Relaxed structures: LiCo2IO6

Biaxial strain was applied to LiCo2IO6 in the (10-10) plane. Positive strain is tensile. Indices refer to the conventional cell of the ordered crystal (R3). The atoms and the rest of the lattice relaxed, so that the only stress is the imposed one.

LiCo2IO6 (R3), -0.75% biaxial strain in the (10-10) plane, relaxed in HSE06 (VASP):
10
Lattice="-4.2454 -2.5442 1.4833 -4.2454 2.5442 1.4833 -4.2512 0.0001 -2.9825" pbc="T T T"
O -6.847 1.047 -1.747
O -4.861 -0.868 -1.133
O -4.857 1.412 -0.205
O -6.843 -2.01 -0.065
Li -12.676 -0.005 -0.017
Co -10.001 0 -0.016
I -6.238 0.001 -0.003
Co -3.54 0.001 -0.004
O -4.86 -0.534 1.319
O -6.838 0.957 1.788

LiCo2IO6 (R3), -0.75% biaxial strain in the (10-10) plane, relaxed in PBEsol (VASP):
10
Lattice="-4.2012 -2.5474 1.4853 -4.2012 2.5474 1.4852 -4.2074 0.0001 -2.9878" pbc="T T T"
O -6.793 1.071 -1.745
O -4.79 -0.873 -1.155
O -4.786 1.431 -0.2
O -6.793 -2.021 -0.091
Li -12.561 -0.003 -0.015
Co -9.847 0 -0.019
I -6.234 0.003 -0.004
Co -3.481 0.001 -0.004
O -4.789 -0.549 1.334
O -6.786 0.94 1.807

LiCo2IO6 (R3), -0.75% biaxial strain in the (10-10) plane, relaxed in r2SCAN (VASP):
10
Lattice="-4.239 -2.5547 1.4893 -4.239 2.5545 1.489 -4.2453 0.0002 -2.9959" pbc="T T T"
O -6.849 1.062 -1.748
O -4.845 -0.869 -1.155
O -4.842 1.429 -0.197
O -6.848 -2.017 -0.081
Li -12.658 -0.003 -0.014
Co -9.963 0 -0.019
I -6.251 0.002 -0.005
Co -3.521 0.001 -0.004
O -4.844 -0.552 1.329
O -6.841 0.948 1.8

LiCo2IO6 (R3), +0.75% biaxial strain in the (10-10) plane, relaxed in HSE06 (VASP):
10
Lattice="-4.3134 -2.5827 1.4771 -4.3134 2.5827 1.4771 -4.3077 0 -2.9382" pbc="T T T"
O -6.946 1.071 -1.709
O -4.937 -0.892 -1.113
O -4.94 1.415 -0.196
O -6.951 -2.043 -0.042
Li -12.847 0.003 0.018
Co -10.166 0 0.017
I -6.308 0 0.003
Co -3.596 -0.002 0.004
O -4.938 -0.531 1.329
O -6.953 0.978 1.775

LiCo2IO6 (R3), +0.75% biaxial strain in the (10-10) plane, relaxed in PBEsol (VASP):
10
Lattice="-4.2688 -2.5859 1.4784 -4.2688 2.5859 1.4785 -4.2628 0 -2.9398" pbc="T T T"
O -6.894 1.096 -1.702
O -4.864 -0.897 -1.133
O -4.868 1.436 -0.189
O -6.895 -2.049 -0.063
Li -12.735 0.003 0.015
Co -10.011 0 0.018
I -6.3 -0.002 0.004
Co -3.537 -0.001 0.004
O -4.865 -0.547 1.343
O -6.9 0.962 1.793

LiCo2IO6 (R3), +0.75% biaxial strain in the (10-10) plane, relaxed in r2SCAN (VASP):
10
Lattice="-4.3072 -2.5932 1.483 -4.3072 2.5933 1.4831 -4.3011 0 -2.9491" pbc="T T T"
O -6.952 1.089 -1.706
O -4.922 -0.891 -1.133
O -4.926 1.433 -0.185
O -6.955 -2.049 -0.054
Li -12.815 -0.002 0.013
Co -10.128 0 0.019
I -6.321 -0.001 0.005
Co -3.579 -0.001 0.004
O -4.923 -0.548 1.339
O -6.959 0.97 1.789

LiCo2IO6 (R3), +1.5% biaxial strain in the (10-10) plane, relaxed in HSE06 (VASP):
10
Lattice="-4.3474 -2.6021 1.4745 -4.3474 2.6018 1.474 -4.3361 0.0003 -2.9164" pbc="T T T"
O -6.995 1.082 -1.69
O -4.974 -0.902 -1.102
O -4.982 1.417 -0.192
O -7.008 -2.061 -0.031
Li -12.93 0.005 0.036
Co -10.249 -0.001 0.033
I -6.342 0.002 0.007
Co -3.624 -0.004 0.008
O -4.977 -0.528 1.334
O -7.01 0.988 1.767

LiCo2IO6 (R3), +1.5% biaxial strain in the (10-10) plane, relaxed in PBEsol (VASP):
10
Lattice="-4.3025 -2.6051 1.4751 -4.3025 2.6051 1.4751 -4.2908 0 -2.9169" pbc="T T T"
O -6.944 1.107 -1.681
O -4.901 -0.909 -1.123
O -4.909 1.439 -0.183
O -6.948 -2.062 -0.05
Li -12.822 0.005 0.029
Co -10.094 0 0.036
I -6.332 -0.003 0.008
Co -3.565 -0.003 0.008
O -4.903 -0.546 1.347
O -6.958 0.972 1.785

LiCo2IO6 (R3), +1.5% biaxial strain in the (10-10) plane, relaxed in r2SCAN (VASP):
10
Lattice="-4.3411 -2.6126 1.4803 -4.3411 2.6125 1.4802 -4.3294 0.0001 -2.927" pbc="T T T"
O -7.001 1.1 -1.686
O -4.959 -0.902 -1.123
O -4.966 1.436 -0.18
O -7.009 -2.065 -0.043
Li -12.906 0 0.032
Co -10.211 0 0.036
I -6.354 0 0.008
Co -3.607 -0.003 0.008
O -4.962 -0.546 1.345
O -7.016 0.979 1.78

LiCo2IO6 (R3), +1.5% biaxial strain in the (10-10) plane, other dimensions held, relaxed in HSE06 (VASP):
10
Lattice="-4.3436 -2.6019 1.48 -4.3436 2.6019 1.48 -4.3436 0 -2.96" pbc="T T T"
O -7.003 1.078 -1.726
O -4.978 -0.904 -1.117
O -4.983 1.419 -0.215
O -7.005 -2.056 -0.049
Li -12.929 0.001 0.004
Co -10.253 0 0.004
I -6.338 0.001 -0.005
Co -3.619 -0.002 -0.001
O -4.979 -0.522 1.33
O -7.005 0.986 1.775

LiCo2IO6 (R3), +1.5% biaxial strain in the (10-10) plane, other dimensions held, relaxed in PBEsol (VASP):
10
Lattice="-4.2986 -2.6051 1.4818 -4.2986 2.6051 1.4818 -4.2986 0 -2.9637" pbc="T T T"
O -6.95 1.1 -1.72
O -4.905 -0.911 -1.138
O -4.91 1.441 -0.208
O -6.949 -2.061 -0.07
Li -12.821 0.002 -0.001
Co -10.099 0 0.005
I -6.326 -0.001 -0.004
Co -3.558 -0.001 0
O -4.906 -0.539 1.345
O -6.952 0.97 1.792

LiCo2IO6 (R3), +1.5% biaxial strain in the (10-10) plane, other dimensions held, relaxed in r2SCAN (VASP):
10
Lattice="-4.3372 -2.6125 1.4861 -4.3372 2.6125 1.4861 -4.3372 0 -2.9721" pbc="T T T"
O -7.008 1.094 -1.724
O -4.963 -0.904 -1.138
O -4.967 1.438 -0.204
O -7.008 -2.062 -0.063
Li -12.907 -0.001 0.001
Co -10.216 0 0.004
I -6.348 0 -0.004
Co -3.6 -0.001 0
O -4.963 -0.54 1.34
O -7.01 0.977 1.788
